Trigonal Hg3Mg3S5Te from first principles

This crystal was modelled from Cd3Zn3S5Te (P3m1; itself made from ZnS by substitution) by replacing Zn by Mg, then replacing Cd by Hg.

Method
We optimised the atoms and lattice with plane-wave r2SCAN in our DFT code, keeping the symmetry. For comparison we relaxed it with the hybrid r2SCAN0 (VASP) and PBEsol (our DFT code).

Computing times, on virtual CPUs of a shared AMD EPYC server
Method | k-points | One run
r2SCAN (our DFT code) | 7×7×1 | 57 s on 1 CPU
r2SCAN (VASP) | 7×7×1 | not given
PBEsol (our DFT code) | 7×7×1 | 33 s on 1 CPU
r2SCAN+SOC (our DFT code) | 7×7×1 | 95 s on 6 CPUs
SCAN+rVV10 (VASP) | 7×7×1 | not given
r2SCAN0 (VASP) | 4×4×1 | not given
HSE06 (our DFT code) | 4×4×1 | 2 min on 1 CPU
One run is the wall time to compute the 12-atom cell from scratch, at fixed geometry with those k-points, plus any analysis of its bands, orbitals and charges, which differs between methods. Semilocal runs correct the energies, forces and stresses of r2SCAN0 (VASP) and HSE06 (our DFT code) for a coarse k-mesh, and a single run's time leaves them out.

Spin-orbit coupling is left out of the properties listed below, though the crystal holds Hg and Te. The formation energy's elemental references include the S8 molecule. r2SCAN0 is a global hybrid on r2SCAN. r2SCAN0 typically makes a semiconductor's gap 0.7 eV too wide.

Structure
The crystal is trigonal, P3m1 (No. 156), with a = 4.179 Å, c = 20.428 Å. Its sites are S 1b (1/3, 2/3, 0.9681), 1c (2/3, 1/3, 0.4432), 1c (2/3, 1/3, 0.8154), 1b (1/3, 2/3, 0.2757), 1a (0, 0, 0.1227); Mg 1b (1/3, 2/3, 0.8478), 1b (1/3, 2/3, 0.1556), 1a (0, 0, 0.0032); Hg 1c (2/3, 1/3, 0.3172), 1c (2/3, 1/3, 0.6911), 1a (0, 0, 0.4853); Te 1a (0, 0, 0.6246). Mg has 4 S at 2.44 to 2.52 Å.

Stability
At 0 K, r2SCAN finds no imaginary vibration at the zone centre.

Properties
Band gap (eV): r2SCAN gives 0.00, r2SCAN0 gives 0.96, PBEsol gives 0.00
Formation energy (eV/atom): r2SCAN gives −0.898, PBEsol gives −0.766
Volume per atom (Å³): r2SCAN gives 25.75, r2SCAN0 gives 25.31, PBEsol gives 25.30
Bulk modulus (GPa): PBEsol gives 54
Shear modulus (GPa): PBEsol gives 15
Debye temperature from elasticity (K): PBEsol gives 192

It has no band gap in r2SCAN. The hybrid HSE06 in the program VASP has no result, as it failed a test of convergence.